Ni3CuAl2 (P3m1)

This crystal was derived from Ag3CuAl2 (P3m1; itself made from Ag by substitution) by replacing Ag by Ni.

We optimised the atoms and lattice with plane-wave PBEsol in our DFT code, keeping the symmetry. For comparison we relaxed it with the machine-learned potential PET-OMat-S and r2SCAN (our DFT code).

Computing times, on virtual CPUs of a shared AMD EPYC server
Method | k-points | One run
PBEsol (our DFT code) | 16×16×3 | 75 s on 1 CPU
r2SCAN (our DFT code) | 16×16×3 | 58 s on 1 CPU
PET-OMat-S | n/a | under 1 s on 1 CPU
One run is the wall time to compute the 6-atom cell from scratch, at fixed geometry with those k-points, plus any analysis of its bands, orbitals and charges, which differs between methods.

The density of states is a broadened average over interpolated bands, and can be 20% or more from the value at the Fermi level itself. The spins were started parallel, and another order may lie lower.

The crystal is trigonal (P3m1). Its primitive cell in POSCAR format:
Ni3CuAl2
1.0
2.6328 0 0
-1.3164 2.2801 0
0 0 11.9669
Al Cu Ni
2 1 3
Direct
0.6667 0.3333 0.4005
0 0 0.5983
0 0 0.9196
0.6667 0.3333 0.0829
0 0 0.2452
0.6667 0.3333 0.7535

At 0 K, PBEsol finds no imaginary vibration at the zone centre.

Formation energy (eV/atom): PBEsol gives −0.055, PET-OMat-S gives −0.062, r2SCAN gives −0.041
Spin moment per atom (μB): PBEsol gives 0.04, r2SCAN gives 0.13
Volume per atom (Å³): PBEsol gives 11.97, PET-OMat-S gives 12.30, r2SCAN gives 12.05
Bulk modulus (GPa): PBEsol gives 152, PET-OMat-S gives 141
Density of states at E_F (states/eV per atom): PBEsol gives 0.92, r2SCAN gives 0.80
Shear modulus (GPa): PBEsol gives 57, PET-OMat-S gives 54

It has no band gap in PBEsol, and the states at the Fermi level are mainly Ni d. The force field EAM disagrees on the bulk modulus, giving 85 GPa. OFR2 in the program VASP has no result, as it failed a test of convergence. RPA@r2SCAN in the program VASP has no result, as it didn't converge within the allowed steps.